Relaxed structures: Zr3S4Se2

Sheets with different numbers of (001) layers were taken from layered Zr3S4Se2, stacked as in the bulk. Indices refer to the conventional cell of the ordered crystal (C2/m). On the hexagonal axes of the simpler crystal in which S and Se aren't told apart, (001) is of the type {0001}. Each sheet stands free in vacuum, and its atoms and in-plane lattice relaxed.

Zr3S4Se2 (C2/m), relaxed in PBE+D3(BJ) (VASP):
{"group": "C2/m", "cell": {"a": 19.039, "b": 3.671, "c": 5.854, "beta": 90.19}, "sites": [["S", "4i", 0.0563, 0, 0.2455], ["S", "4i", 0.2219, 0.5, 0.2477], ["Se", "4i", 0.1111, 0.5, 0.721], ["Zr", "2b", 0, 0.5, 0], ["Zr", "4i", 0.1674, 0, 0.0043]]}

Zr3S4Se2 (C2/m), relaxed in LDA (CP2K):
{"group": "C2/m", "cell": {"a": 18.809, "b": 3.628, "c": 5.795, "beta": 90.16}, "sites": [["S", "4i", 0.0566, 0, 0.2451], ["S", "4i", 0.2213, 0.5, 0.2472], ["Se", "4i", 0.1108, 0.5, 0.7197], ["Zr", "2b", 0, 0.5, 0], ["Zr", "4i", 0.1675, 0, 0.0017]]}

A sheet of Zr3S4Se2 (C2/m), 1 layer, relaxed in PBE+D3(BJ) (VASP):
9
Lattice="9.7318 0.0002 0 -0.6978 3.6184 0 0 0 16.2659" pbc="T T F"
Se 1.732 2.211 6.478
S 5.24 1.011 6.7
S 7.973 3.414 6.707
Zr 3.14 0.606 8.14
Zr -0.349 1.809 8.133
Zr 5.894 3.013 8.126
S 1.061 0.205 9.558
S 3.794 2.608 9.566
Se 7.302 1.408 9.788

A sheet of Zr3S4Se2 (C2/m), 1 layer, relaxed in LDA (CP2K):
9
Lattice="9.6009 -0.0001 0 -0.6885 3.5704 0 0 0 16.2659" pbc="T T F"
Se 1.706 2.181 6.497
S 5.174 0.998 6.722
S 7.864 3.368 6.727
Zr 3.097 0.597 8.132
Zr -0.344 1.785 8.133
Zr 5.815 2.973 8.134
S 1.048 0.202 9.539
S 3.738 2.572 9.544
Se 7.207 1.39 9.769

A sheet of Zr3S4Se2 (C2/m), 2 layers, relaxed in PBE+D3(BJ) (VASP):
18
Lattice="9.7132 0.0001 0 -0.6965 3.6117 0 0 0 22.1194" pbc="T T F"
Se 1.738 2.208 6.469
S 5.222 1.007 6.683
S 7.957 3.408 6.681
Zr 3.135 0.605 8.139
Zr -0.348 1.806 8.109
Zr 5.883 3.007 8.107
S 1.051 0.203 9.545
S 3.794 2.605 9.566
Se 7.289 1.406 9.759
Se 1.709 2.203 12.36
S 5.204 1.003 12.553
S 7.947 3.406 12.575
Zr 3.115 0.601 14.012
Zr 9.346 1.802 14.01
Zr 5.863 3.004 13.98
S 1.041 0.201 15.438
S 3.776 2.601 15.437
Se 7.26 1.4 15.65

A sheet of Zr3S4Se2 (C2/m), 2 layers, relaxed in LDA (CP2K):
18
Lattice="9.5901 -0.0003 0 -0.6878 3.5666 0 0 0 22.1194" pbc="T T F"
Se 1.712 2.18 6.53
S 5.163 0.996 6.749
S 7.855 3.364 6.748
Zr 3.096 0.597 8.17
Zr -0.343 1.784 8.153
Zr 5.807 2.97 8.162
S 1.042 0.201 9.574
S 3.739 2.571 9.592
Se 7.201 1.389 9.79
Se 1.683 2.174 12.329
S 5.145 0.992 12.528
S 7.842 3.362 12.546
Zr 5.788 2.966 13.949
Zr 3.077 0.593 13.958
Zr 9.227 1.779 13.967
S 1.029 0.198 15.371
S 3.721 2.567 15.37
Se 7.171 1.383 15.59
